Ag5Li4 (I4/mmm)

Ag5Li4 was built from Ag5Cu4 (I4/mmm) by replacing Cu by Li.

Method
We optimised the atoms and lattice with plane-wave r2SCAN in VASP, keeping the symmetry. For comparison we relaxed it with PBEsol (VASP) and the machine-learned potential PET-OMat-S.

Computing times, on virtual CPUs of a shared Intel Xeon server
Method | k-points | One run
r2SCAN (VASP) | 12×12×12 | 6.5 min on 16 CPUs
PBEsol (VASP) | 12×12×12 | 2.3 min on 6 CPUs
PET-OMat-S | n/a | under 1 s on 1 CPU
One run is the wall time to compute the 9-atom cell from scratch, at fixed geometry with those k-points, plus any analysis of its bands, orbitals and charges, which differs between methods.

The cell's proportions changed by 36% as it relaxed. A machine-learned potential finds that this structure, once disturbed, distorts and gains at least 19 meV per atom. The density of states is a broadened average over interpolated bands, and can be 20% or more from the value at the Fermi level itself.

Structure
data_Ag5Li4
_symmetry_space_group_name_H-M 'I4/mmm'
_symmetry_Int_Tables_number 139
_cell_length_a 3.373
_cell_length_b 3.373
_cell_length_c 27.94
_cell_angle_alpha 90
_cell_angle_beta 90
_cell_angle_gamma 90
loop_
_atom_site_label
_atom_site_fract_x
_atom_site_fract_y
_atom_site_fract_z
Li1 0 0 0.216
Li2 0 0 0.3442
Ag1 0 0 0
Ag2 0 0 0.1104
Ag3 0 0 0.4454

Properties
Property | Method and value
Formation energy (eV/atom) | r2SCAN gives −0.042, PBEsol gives −0.042, PET-OMat-S gives −0.063
Volume per atom (Å³) | r2SCAN gives 17.66, PBEsol gives 17.13, PET-OMat-S gives 17.93
Density of states at E_F (states/eV per atom) | r2SCAN gives 0.30, PBEsol gives 0.33

It has no band gap in r2SCAN, and the states at the Fermi level are mainly Ag p, Ag d and Ag s.

Stability
At 0 K, PET-OMat-S finds almost no stiffness against one strain.